Relaxed structures: Ba3SrO4

In Ba3SrO4, a fraction x of the Ba atoms was replaced by Pb. Every composition used one cell of 8 atoms with 3 of these sites, and the atoms and the lattice relaxed.

Ba3SrO4 (Cmmm), relaxed in HSE06 (our DFT code):
{"group": "Cmmm", "cell": {"a": 7.702, "b": 10.88, "c": 3.846}, "sites": [["Ba", "2a", 0, 0, 0], ["Ba", "4f", 0.25, 0.25, 0.5], ["O", "4h", 0.2411, 0.5, 0.5], ["O", "4i", 0, 0.2555, 0], ["Sr", "2b", 0, 0.5, 0]]}

Ba3SrO4 (Cmmm), relaxed in PBEsol (our DFT code):
{"group": "Cmmm", "cell": {"a": 7.648, "b": 10.802, "c": 3.818}, "sites": [["Ba", "2a", 0, 0, 0], ["Ba", "4f", 0.25, 0.25, 0.5], ["O", "4h", 0.241, 0.5, 0.5], ["O", "4i", 0, 0.2556, 0], ["Sr", "2b", 0, 0.5, 0]]}

Ba3SrO4 (Cmmm), relaxed in LDA (VASP):
{"group": "Cmmm", "cell": {"a": 7.577, "b": 10.701, "c": 3.781}, "sites": [["Ba", "2a", 0, 0, 0], ["Ba", "4f", 0.25, 0.25, 0.5], ["O", "4h", 0.2406, 0.5, 0.5], ["O", "4i", 0, 0.2557, 0], ["Sr", "2b", 0, 0.5, 0]]}

Ba3SrO4 (Cmmm), relaxed in r2SCAN+rVV10 (VASP):
{"group": "Cmmm", "cell": {"a": 7.689, "b": 10.86, "c": 3.837}, "sites": [["Ba", "2a", 0, 0, 0], ["Ba", "4f", 0.25, 0.25, 0.5], ["O", "4h", 0.2405, 0.5, 0.5], ["O", "4i", 0, 0.2558, 0], ["Sr", "2b", 0, 0.5, 0]]}

Ba2PbSrO4 (Cmmm), unstable to distortion according to a learned potential, relaxed in PBEsol (our DFT code):
{"group": "Cmmm", "cell": {"a": 7.552, "b": 10.618, "c": 3.775}, "sites": [["Ba", "4f", 0.25, 0.25, 0.5], ["O", "4h", 0.2391, 0.5, 0.5], ["O", "4i", 0, 0.2545, 0], ["Pb", "2a", 0, 0, 0], ["Sr", "2b", 0, 0.5, 0]]}

Ba2PbSrO4 (Cmmm), unstable to distortion according to a learned potential, relaxed in r2SCAN (our DFT code):
{"group": "Cmmm", "cell": {"a": 7.615, "b": 10.715, "c": 3.808}, "sites": [["Ba", "4f", 0.25, 0.25, 0.5], ["O", "4h", 0.2398, 0.5, 0.5], ["O", "4i", 0, 0.2542, 0], ["Pb", "2a", 0, 0, 0], ["Sr", "2b", 0, 0.5, 0]]}

Ba2PbSrO4 (Cmmm), unstable to distortion according to a learned potential, relaxed in LDA (VASP):
{"group": "Cmmm", "cell": {"a": 7.475, "b": 10.515, "c": 3.737}, "sites": [["Ba", "4f", 0.25, 0.25, 0.5], ["O", "4h", 0.2404, 0.5, 0.5], ["O", "4i", 0, 0.2541, 0], ["Pb", "2a", 0, 0, 0], ["Sr", "2b", 0, 0.5, 0]]}

Ba2PbSrO4 (Cmmm), unstable to distortion according to a learned potential, relaxed in r2SCAN+rVV10 (VASP):
{"group": "Cmmm", "cell": {"a": 7.575, "b": 10.661, "c": 3.788}, "sites": [["Ba", "4f", 0.25, 0.25, 0.5], ["O", "4h", 0.2411, 0.5, 0.5], ["O", "4i", 0, 0.2534, 0], ["Pb", "2a", 0, 0, 0], ["Sr", "2b", 0, 0.5, 0]]}

BaPb2SrO4 (Cmmm), unstable to distortion according to a learned potential, relaxed in PBEsol (our DFT code):
{"group": "Cmmm", "cell": {"a": 7.441, "b": 10.417, "c": 3.704}, "sites": [["Ba", "2a", 0, 0, 0], ["O", "4h", 0.2387, 0.5, 0.5], ["O", "4i", 0, 0.2554, 0], ["Pb", "4f", 0.25, 0.25, 0.5], ["Sr", "2b", 0, 0.5, 0]]}

BaPb2SrO4 (Cmmm), unstable to distortion according to a learned potential, relaxed in r2SCAN (our DFT code):
{"group": "Cmmm", "cell": {"a": 7.495, "b": 10.502, "c": 3.733}, "sites": [["Ba", "2a", 0, 0, 0], ["O", "4h", 0.2382, 0.5, 0.5], ["O", "4i", 0, 0.2557, 0], ["Pb", "4f", 0.25, 0.25, 0.5], ["Sr", "2b", 0, 0.5, 0]]}

BaPb2SrO4 (Cmmm), unstable to distortion according to a learned potential, relaxed in LDA (VASP):
{"group": "Cmmm", "cell": {"a": 7.362, "b": 10.313, "c": 3.661}, "sites": [["Ba", "2a", 0, 0, 0], ["O", "4h", 0.2386, 0.5, 0.5], ["O", "4i", 0, 0.2553, 0], ["Pb", "4f", 0.25, 0.25, 0.5], ["Sr", "2b", 0, 0.5, 0]]}

BaPb2SrO4 (Cmmm), unstable to distortion according to a learned potential, relaxed in r2SCAN+rVV10 (VASP):
{"group": "Cmmm", "cell": {"a": 7.448, "b": 10.443, "c": 3.708}, "sites": [["Ba", "2a", 0, 0, 0], ["O", "4h", 0.2384, 0.5, 0.5], ["O", "4i", 0, 0.2556, 0], ["Pb", "4f", 0.25, 0.25, 0.5], ["Sr", "2b", 0, 0.5, 0]]}

Pb3SrO4 (Cmmm), unstable to distortion according to a learned potential, relaxed in PBEsol (our DFT code):
{"group": "Cmmm", "cell": {"a": 7.314, "b": 10.323, "c": 3.653}, "sites": [["O", "4h", 0.2402, 0.5, 0.5], ["O", "4i", 0, 0.2555, 0], ["Pb", "2a", 0, 0, 0], ["Pb", "4f", 0.25, 0.25, 0.5], ["Sr", "2b", 0, 0.5, 0]]}

Pb3SrO4 (Cmmm), unstable to distortion according to a learned potential, relaxed in r2SCAN (our DFT code):
{"group": "Cmmm", "cell": {"a": 7.367, "b": 10.397, "c": 3.677}, "sites": [["O", "4h", 0.2411, 0.5, 0.5], ["O", "4i", 0, 0.2551, 0], ["Pb", "2a", 0, 0, 0], ["Pb", "4f", 0.25, 0.25, 0.5], ["Sr", "2b", 0, 0.5, 0]]}

Pb3SrO4 (Cmmm), unstable to distortion according to a learned potential, relaxed in LDA (VASP):
{"group": "Cmmm", "cell": {"a": 7.232, "b": 10.207, "c": 3.609}, "sites": [["O", "4h", 0.2412, 0.5, 0.5], ["O", "4i", 0, 0.2549, 0], ["Pb", "2a", 0, 0, 0], ["Pb", "4f", 0.25, 0.25, 0.5], ["Sr", "2b", 0, 0.5, 0]]}

Pb3SrO4 (Cmmm), unstable to distortion according to a learned potential, relaxed in r2SCAN+rVV10 (VASP):
{"group": "Cmmm", "cell": {"a": 7.313, "b": 10.321, "c": 3.648}, "sites": [["O", "4h", 0.2425, 0.5, 0.5], ["O", "4i", 0, 0.2544, 0], ["Pb", "2a", 0, 0, 0], ["Pb", "4f", 0.25, 0.25, 0.5], ["Sr", "2b", 0, 0.5, 0]]}
